Relaxed structures: Cu3SbS4

In Cu3SbS4, one Cu atom in 12 (site 2 of 2) was replaced by Al or Ge. All runs used one cell of 32 atoms, in which the atoms and the lattice relaxed.

Al substituting for Cu (site 2 of 2) in Cu3SbS4 (Pmn21), 1 in 12, relaxed in r2SCAN:
32
Lattice="-0.063 -6.5772 6.3567 -0.0149 6.5409 6.3186 -7.598 -0.0462 6.385" pbc="T T T"
S -0.145 -1.245 2.285
Sb -0.035 1.022 3.2
S -3.811 1.345 5.639
S -1.707 -2.384 5.681
S -0.14 1.013 5.66
Sb -3.778 -1.092 6.027
Cu -1.883 2.316 6.342
Cu -0.185 5.481 6.341
Cu -1.997 -4.55 6.394
S -3.83 -1.111 8.562
S -1.953 2.192 8.63
S -5.558 2.32 8.625
S -2.083 -4.431 8.678
Cu -5.698 -2.15 9.327
Cu -2.021 -2.243 9.371
Cu -3.799 1.01 9.411
Cu -3.892 -5.354 9.7
Cu -1.833 4.167 9.706
Al -5.736 4.302 9.715
S -3.809 5.429 9.661
S -5.765 -2.214 11.64
S -1.965 -2.218 11.673
S -3.864 1.077 11.699
S -5.979 4.144 11.98
S -7.627 -5.517 12.098
Cu -5.807 -4.244 12.687
Cu -7.493 -1.21 12.724
Cu -5.775 1.92 12.671
Sb -3.874 -1.131 12.789
S -5.609 2.186 14.94
S -7.601 -1.258 15.049
Sb -7.559 1.109 15.952

Al substituting for Cu (site 2 of 2) in Cu3SbS4 (Pmn21), 1 in 12, relaxed in PBEsol:
32
Lattice="-0.0689 -6.5278 6.3011 -0.0068 6.4928 6.2645 -7.5339 -0.0537 6.3289" pbc="T T T"
S -0.153 -1.28 2.26
S -1.683 -2.398 5.61
S -0.142 0.994 5.65
S -3.781 1.373 5.559
Sb -3.75 -1.081 5.986
Cu -1.989 -4.52 6.349
Cu -1.872 2.288 6.288
Cu -0.162 5.423 6.284
S -3.794 -1.104 8.534
S -1.983 2.187 8.542
S -5.431 2.311 8.519
S -2.099 -4.376 8.602
Cu -5.663 -2.137 9.247
Cu -1.981 -2.224 9.3
Cu -3.757 0.994 9.354
Sb -7.54 0.969 9.487
Cu -3.869 -5.327 9.604
Cu -1.828 4.14 9.613
Al -5.682 4.274 9.606
S -3.749 5.416 9.558
S -5.74 -2.213 11.528
S -1.931 -2.216 11.576
S -3.829 1.074 11.61
S -5.935 4.091 11.872
S -7.573 -5.496 12.062
Cu -5.728 1.905 12.548
Cu -5.773 -4.225 12.567
Cu -7.446 -1.219 12.609
Sb -3.85 -1.142 12.711
S -5.521 2.197 14.782
S -7.568 -1.268 14.896
Sb -7.489 1.117 15.82

Ge substituting for Cu (site 2 of 2) in Cu3SbS4 (Pmn21), 1 in 12, relaxed in r2SCAN:
32
Lattice="-0.1948 -6.634 6.3315 0.0884 6.6278 6.3255 -7.5874 -0.1685 6.3945" pbc="T T T"
S -0.318 -1.349 2.275
S -0.174 0.967 5.648
S -3.716 1.353 5.645
S -1.813 -2.453 5.71
Sb -3.832 -1.097 6.08
Cu -0.113 5.537 6.339
Cu -2.102 -4.652 6.434
Cu -1.833 2.342 6.385
S -5.15 2.55 8.448
S -3.902 -1.144 8.618
S -2.099 -4.517 8.713
S -1.926 2.157 8.694
Cu -5.784 -2.251 9.265
Cu -2.082 -2.315 9.38
Cu -3.807 0.964 9.463
Sb -7.436 0.752 9.556
Cu -3.938 -5.376 9.702
Cu -1.875 4.183 9.74
Ge -5.611 4.289 9.671
S -3.752 5.557 9.714
S -5.848 -2.279 11.568
S -2.039 -2.262 11.678
S -3.857 1.014 11.732
S -5.949 4.034 11.914
S -7.703 -5.701 12.148
Cu -5.908 -4.342 12.552
Cu -5.816 1.838 12.624
Cu -7.589 -1.375 12.725
Sb -3.972 -1.224 12.784
S -5.58 2.168 14.889
S -7.682 -1.378 15.038
Sb -7.483 1.042 15.976

Ge substituting for Cu (site 2 of 2) in Cu3SbS4 (Pmn21), 1 in 12, relaxed in PBEsol:
32
Lattice="-0.2468 -6.5773 6.2333 0.0873 6.6498 6.3092 -7.4913 -0.1598 6.3683" pbc="T T T"
S -0.358 -1.331 2.23
S -1.85 -2.458 5.589
S -0.179 0.971 5.612
S -3.647 1.409 5.58
Sb -3.853 -1.066 6.031
Cu -0.089 5.59 6.298
Cu -2.172 -4.566 6.385
Cu -1.792 2.338 6.407
S -5.081 2.503 8.442
S -0.247 -1.292 8.451
S -2.176 -4.451 8.633
S -3.848 -1.047 8.597
S -1.815 2.193 8.68
Cu -5.737 -2.106 9.194
Cu -2.1 -2.291 9.327
Cu -3.655 1.03 9.43
Sb -7.333 0.784 9.482
Cu -4 -5.32 9.581
Cu -1.907 4.235 9.641
Ge -5.616 4.306 9.573
S -3.749 5.623 9.628
S -5.829 -2.248 11.452
S -2.031 -2.222 11.597
S -3.837 1.069 11.668
S -5.938 4.058 11.824
S -7.668 -5.582 12.175
Cu -5.855 -4.279 12.473
Cu -5.77 1.898 12.538
Cu -7.561 -1.369 12.576
Sb -3.975 -1.192 12.714
S -5.512 2.412 14.73
Sb -7.231 1.008 15.928
